Crystal record: Ca6Mn5O15 (R32)

The starting structure is that of Sr6Rh5O15 (R32), with Rh replaced by Mn, and Sr replaced by Ca.

Method
VASP relaxed the atoms and the lattice in PBE+U, with PBE PAW potentials (O, Ca_pv, Mn_pv), a 520 eV cutoff, Gaussian smearing of 0.05 eV, U = 3.9 eV on Mn d and 3×3×3 k-points along the computed cell's own vectors. r2SCAN was run once at that geometry, with no U, from the same starting spins. The spins are collinear and spin–orbit coupling is left out, so no moment has an orbital part. An atom's moment is the part within a sphere round it, so the atoms' moments needn't add up to the cell's. In a test, such moments on V to Ni lay typically 0.2 to 0.4 μB from measured ordered moments. In a test, a search of spin orders like the one below ended with antiparallel spins for three in four known antiferromagnets, and with parallel ones for seven in eight ferromagnets.

Computing times, on virtual CPUs of a shared server
Method | k-points | Work | Runs | Total CPU time
PBE+U (VASP) | 3×3×3 | 1 cell of 26 atoms, relaxed | 7 | 86 min
r2SCAN (VASP) | 3×3×3 | 1 cell of 26 atoms, fixed geometry | 1 | 35 min
A total includes any relaxation, mostly from another method's geometry, and further runs for band edges, spin states, other properties or references, whose cells and meshes can differ.

A machine-learned potential finds that the relaxed structure, once disturbed, distorts and gains about 11 meV per atom or more. The PBE+U formation energy is against the pure elements, each relaxed by the same method but with no U on Mn. It includes the fitted corrections of Wang et al. (2021) that the Materials Project uses: −0.687 eV for each O and −1.668 eV for each Mn. In a test on known compounds, such values lay typically 0.05 eV per atom from measured enthalpies, and over 0.18 in one case of ten. It doesn't show whether the crystal is stable against other compounds.

Results
Net spin moment of the 26-atom cell: PBE+U gives 1.00 μB, r2SCAN gives 0.99 μB
Formation energy: PBE+U gives −2.560 eV/atom
Volume: PBE+U gives 12.46 Å³ per atom

In PBE+U the state given has antiparallel spins that don't cancel, and a gap at the computed k-points. Its spins started with sizes of 5 μB on Mn. The crystal was first relaxed from a start with parallel spins, and two other patterns of signs were then tried at that geometry. The lower lay 26 meV per atom of Mn below the first state, so it was relaxed in its turn and is the one given. The first had parallel spins, with a net moment of 17.00 μB for this cell. An order that wasn't tried may lie lower. The relaxation kept the symmetry of the atoms and their starting spins. Any distortions of under 0.02 Å were then averaged out.

Structure
The crystal is trigonal (R32). Its 26-atom cell in JSON:
{"lattice_angstrom": [[4.6859, 2.7054, 4.2582], [-4.6859, 2.7054, 4.2582], [0.0, -5.4108, 4.2582]], "species": ["O", "O", "O", "O", "O", "O", "O", "O", "O", "O", "O", "O", "O", "O", "O", "Ca", "Ca", "Ca", "Ca", "Ca", "Ca", "Mn", "Mn", "Mn", "Mn", "Mn"], "fractional": [[0.5787, 0.3353, 0.2898], [0.2898, 0.5787, 0.3353], [0.3353, 0.2898, 0.5787], [0.6647, 0.4213, 0.7102], [0.7102, 0.6647, 0.4213], [0.4213, 0.7102, 0.6647], [0.832, 0.168, 0.0], [0.0, 0.832, 0.168], [0.168, 0.0, 0.832], [0.0306, 0.2419, 0.354], [0.354, 0.0306, 0.2419], [0.9694, 0.646, 0.7581], [0.646, 0.7581, 0.9694], [0.7581, 0.9694, 0.646], [0.2419, 0.354, 0.0306], [0.6865, 0.0, 0.3135], [0.0, 0.3135, 0.6865], [0.3135, 0.6865, 0.0], [0.8434, 0.5, 0.1566], [0.5, 0.1566, 0.8434], [0.1566, 0.8434, 0.5], [0.9006, 0.9006, 0.9006], [0.0994, 0.0994, 0.0994], [0.6997, 0.6997, 0.6997], [0.3003, 0.3003, 0.3003], [0.5, 0.5, 0.5]]}

Spin moments in μB, in the same order of atoms:
PBE+U: −0.05 −0.05 −0.05 −0.05 −0.05 −0.05 0.07 0.07 0.07 −0.02 −0.02 −0.02 −0.02 −0.02 −0.02 0.00 0.00 0.00 0.00 0.00 0.00 −3.94 −3.94 3.05 3.05 3.08
r2SCAN: 0.01 0.01 0.01 0.01 0.01 0.01 0.00 0.00 0.00 −0.02 −0.02 −0.02 −0.02 −0.02 −0.02 0.00 0.00 0.00 0.01 0.01 0.01 −3.69 −3.69 2.81 2.81 2.86